Crystal record: Zn3NbAu4 (P4/mmm)

Zn3NbAu4 was built from Mg3HfAu4 (P4/mmm) by replacing Hf by Nb, then replacing Mg by Zn.

PBEsol: plane-wave DFT (our DFT code), gave the structure
HSE06: hybrid DFT (our DFT code), relaxed for itself
PET-MAD-S 1.6: machine-learned potential, relaxed for itself
r2SCAN: meta-GGA DFT (our DFT code), relaxed for itself

Computing times, on virtual CPUs of a shared AMD EPYC server
Method | k-points | One run
PBEsol (our DFT code) | 11×11×3 | 30 s on 1 CPU
r2SCAN (our DFT code) | 11×11×3 | 49 s on 1 CPU
mTASK (VASP) | 11×11×3 | not given
HISS (our DFT code) | 9×9×3 | 70 s on 6 CPUs
HSE06 (our DFT code) | 9×9×3 | 74 s on 6 CPUs
PET-MAD-S 1.6 | n/a | under 1 s on 1 CPU
PBEsol+DMFT (w2dynamics) | 12×12×2 | not given
One run is the wall time to compute the 8-atom cell from scratch, at fixed geometry with those k-points, plus any analysis of its bands, orbitals and charges, which differs between methods. DMFT's k-points and times are for primitive cells, which can have fewer atoms, and one run covers its bands and all the iterations of its loop.

HSE06 tends to make a metal's bands too wide and its moments too large, so a GGA is often nearer to measurement. The density of states is a broadened average over interpolated bands, and can be 20% or more from the value at the Fermi level itself.

The crystal is tetragonal (P4/mmm). Its primitive cell in JSON:
{"lattice_angstrom": [[-2.9659, 0.0, 0.0], [0.0, -2.9659, 0.0], [0.0, 0.0, 14.3217]], "species": ["Zn", "Zn", "Zn", "Nb", "Au", "Au", "Au", "Au"], "fractional": [[0.0, 0.0, 0.0], [0.0, 0.0, 0.2424], [0.0, 0.0, 0.7576], [0.0, 0.0, 0.5], [0.5, 0.5, 0.121], [0.5, 0.5, 0.879], [0.5, 0.5, 0.3631], [0.5, 0.5, 0.6369]]}

Property | PBEsol | HSE06 | PET-MAD-S 1.6 | r2SCAN
Formation energy (eV/atom) | −0.214 | −0.217 | −0.199 | −0.206
Volume per atom (Å³) | 15.75 | 16.26 | 16.08 | 16.07
Bulk modulus (GPa) | 156 | 137 | 124 | 149
Density of states at E_F (states/eV per atom) | 0.39 | 0.36 | n/a | 0.38
Shear modulus (GPa) | 43 | 46 | 28 | 41
Debye temperature from elasticity (K) | 233 | 242 | 191 | 228

It has no band gap in PBEsol. It has none in HISS or HSE06 either. Dynamical mean-field theory (PBEsol+DMFT in w2dynamics; U = 3 eV and J = 0.48 eV on Nb d) describes the paramagnet at 600 K. Such results depend on U and J. The paramagnet is a Fermi liquid. It has a mass enhancement of 1.1 and no large unscreened d moment.

At 0 K, PBEsol finds no imaginary vibration at the zone centre, though PET-MAD-S 1.6 finds a vibration that is very soft or unstable.